Co8Ga (I4/mmm)

The starting structure is a calculated one from the Alexandria database (agm002370291).

Structure relaxed by r2SCAN in the program VASP. Also run on that structure: the hybrid HSE06 (VASP). Relaxed separately: PBEsol (VASP).

Computing times, on virtual CPUs of a shared Intel Xeon server
Method | k-points | One run
r2SCAN (VASP) | 9×9×9 | not given
r2SCAN (GPAW) | 9×9×9 | 14 min on 8 CPUs
PBEsol (VASP) | 9×9×9 | not given
HSE06 (VASP) | 8×8×8 | not given
PBEsol+DMFT (w2dynamics) | 10×10×10 | not given
One run is the wall time to compute the 9-atom cell from scratch, at fixed geometry with those k-points, plus any analysis of its bands, orbitals and charges, which differs between methods. HSE06 (VASP) takes its exact exchange from every second k-point along each axis. DMFT's k-points and times are for primitive cells, which can have fewer atoms, and one run covers its bands and all the iterations of its loop.

r2SCAN tends to overstate a metal's moments. HSE06 tends to make a metal's bands too wide and its moments too large, so a GGA is often nearer to measurement. The density of states is a broadened average over interpolated bands, and can be 20% or more from the value at the Fermi level itself. Bulk Co8Ga was computed with parallel spins. At its relaxed geometry under PBEsol, one antiparallel start ends about 140 meV per magnetic atom higher, and no other order was tried. That test may not hold for r2SCAN, which finds much larger moments.

The crystal is tetragonal (I4/mmm). Its primitive cell in POSCAR format:
Co8Ga
1.0
-3.7572 3.7572 1.771
3.7572 -3.7572 1.771
3.7572 3.7572 -1.771
Co Ga
8 1
Direct
0.328 0.328 0.6561
0.672 0.672 0.3439
0.328 0.672 0
0.672 0.328 0
0 0.3392 0.3392
0 0.6608 0.6608
0.3392 0 0.3392
0.6608 0 0.6608
0 0 0

Property | Method and value
Formation energy (eV/atom) | r2SCAN gives −0.052, PBEsol gives −0.056
Spin moment per atom (μB) | r2SCAN gives 1.54, HSE06 gives 1.56, PBEsol gives 1.27
Volume per atom (Å³) | r2SCAN gives 11.11, PBEsol gives 10.62
Density of states at E_F (states/eV per atom) | r2SCAN gives 0.62, HSE06 gives 0.36, PBEsol gives 1.01

It has no band gap in r2SCAN, and the states at the Fermi level are mainly Co d. It has none in HSE06 either. Dynamical mean-field theory (PBEsol+DMFT in w2dynamics; U = 7.3 eV and J = 0.88 eV on Co d) describes the paramagnet at 600 K. Such results depend on U and J. The paramagnet is a Fermi liquid. It has a mass enhancement of 2.3 and unscreened d moments of up to 0.8 μB.

At 0 K, the machine-learned potential MACE-MPA-0 finds no imaginary vibration in a supercell of 72 atoms.